Fe4Si3Ge (Im-3m)

Fe4Si3Ge was modelled from FeSi (Pm-3m) by replacing 25% of the Si by Ge in an ordered pattern.

We optimised the atoms and lattice with plane-wave r2SCAN in VASP, keeping the symmetry. We then ran the hybrid HSE06 (VASP) on the result. For comparison we relaxed it with PBEsol (GPAW).

Computing times, on virtual CPUs of a shared AMD EPYC server
Method | k-points | One run
r2SCAN (VASP) | 10×10×10 | not given
PBEsol (GPAW) | 10×10×10 | 92 s on 2 CPUs
SCAN (VASP) | 10×10×10 | not given
rMS-RPBEl (VASP) | 10×10×10 | not given
HSE06 (VASP) | 8×8×8 | not given
RPA@r2SCAN (VASP) | n/a | not given
One run is the wall time to compute the 8-atom cell from scratch, at fixed geometry with those k-points, plus any analysis of its bands, orbitals and charges, which differs between methods. HSE06 (VASP) takes its exact exchange from every second k-point along each axis. The RPA's time for a cell covers about twenty starts of its program, on the primitive cell and several k-meshes, which count as one run.

The properties listed below are for a state with no moment on Fe. HSE06 tends to make a metal's bands too wide and its moments too large, so a GGA is often nearer to measurement. The density of states is a broadened average over interpolated bands, and can be 20% or more from the value at the Fermi level itself.

{"space_group": "Im-3m (No. 229)", "abc_angstrom": [5.524, 5.524, 5.524], "angles": [90, 90, 90], "sites": [["Ge", "2a", 0, 0, 0], ["Si", "6b", 0, 0, 0.5], ["Fe", "8c", 0.25, 0.25, 0.25]]}

At 0 K, PBEsol finds no imaginary vibration at the zone centre. Its r2SCAN energy of mixing from FeSi and FeGe in the Pm-3m structure is +33 meV/atom. The RPA's numerical error is about 5 meV per atom in a crystal with a clear gap and 15 in one without, or at times three times that, so it doesn't resolve smaller differences. Its formation energies count from magnetic elements whose own energies can be 0.1 to 0.2 eV per atom off. In RPA@r2SCAN (VASP), at the r2SCAN geometry, this crystal's formation energy from the elements is −0.153 eV/atom, and its energy of mixing from FeSi and FeGe in the Pm-3m structure is 28.3 meV/atom.

Formation energy (eV/atom): r2SCAN gives −0.101, PBEsol gives −0.448
Volume per atom (Å³): r2SCAN gives 10.53, PBEsol gives 10.70
Bulk modulus (GPa): r2SCAN gives 252, PBEsol gives 244
Density of states within 0.4 eV of E_F (states/eV per atom): r2SCAN gives 0.49, HSE06 gives 0.08, PBEsol gives 0.50
Shear modulus (GPa): r2SCAN gives 108, PBEsol gives 99
Debye temperature from elasticity (K): r2SCAN gives 576, PBEsol gives 554

It has no band gap in r2SCAN, and the states at the Fermi level are mainly Fe d. It has none in HSE06 either. With 13×13×13 k-points in place of 10×10×10, r2SCAN gives a density of states within 0.4 eV of E_F of 0.40 states/eV per atom.